Cubic Ba6MgPbO2 from first principles

Ba6MgPbO2 was modelled from Ba3MgO (Pm-3m) by replacing 50% of the Mg by Pb in an ordered pattern.

How was it computed?
Structure relaxed by r2SCAN in our DFT code. Relaxed separately: the hybrid HSE06 (our DFT code), PBEsol (our DFT code) and the machine-learned potential SevenNet-0.

Computing times, on virtual CPUs of a shared AMD EPYC server
Method | k-points | One run
r2SCAN (our DFT code) | 5×5×5 | 27 s on 1 CPU
r2SCAN (VASP) | 5×5×5 | not given
PBEsol (our DFT code) | 5×5×5 | 17 s on 1 CPU
r2SCAN+D3(BJ) (VASP) | 5×5×5 | not given
mBEEF (VASP) | 5×5×5 | not given
HSE06 (our DFT code) | 5×5×5 | 40 s on 6 CPUs
SevenNet-0 | n/a | under 1 s on 1 CPU
One run is the wall time to compute the 10-atom cell from scratch, at fixed geometry with those k-points, plus any analysis of its bands, orbitals and charges, which differs between methods.

HSE06 tends to make a metal's bands too wide and its moments too large, so a GGA is often nearer to measurement. The density of states is a broadened average over interpolated bands, and can be 20% or more from the value at the Fermi level itself.

What does the calculation predict?
Property | r2SCAN | HSE06 | PBEsol | SevenNet-0
Formation energy (eV/atom) | −1.336 | −1.212 | −1.231 | −1.258
Volume per atom (Å³) | 33.92 | 33.97 | 32.34 | 35.13
Bulk modulus (GPa) | 33 | 32 | 34 | 39
Density of states within 0.4 eV of E_F (states/eV per atom) | 0.66 | 0.61 | 0.75 | n/a
Shear modulus (GPa) | 16 | 11 | 16 | 14
Debye temperature from elasticity (K) | 175 | 151 | 177 | 166

It has no band gap in r2SCAN. It has none in HSE06 either.

What is known of its stability?
At 0 K, PBEsol finds a vibration that is very soft or unstable.

Where are the atoms?
Cubic, Fm-3m (No. 225), with a = 11.071 Å
O 8c (1/4, 1/4, 1/4)
Pb 4a (0, 0, 0)
Mg 4b (0, 0, 1/2)
Ba 24d (0, 1/4, 1/4)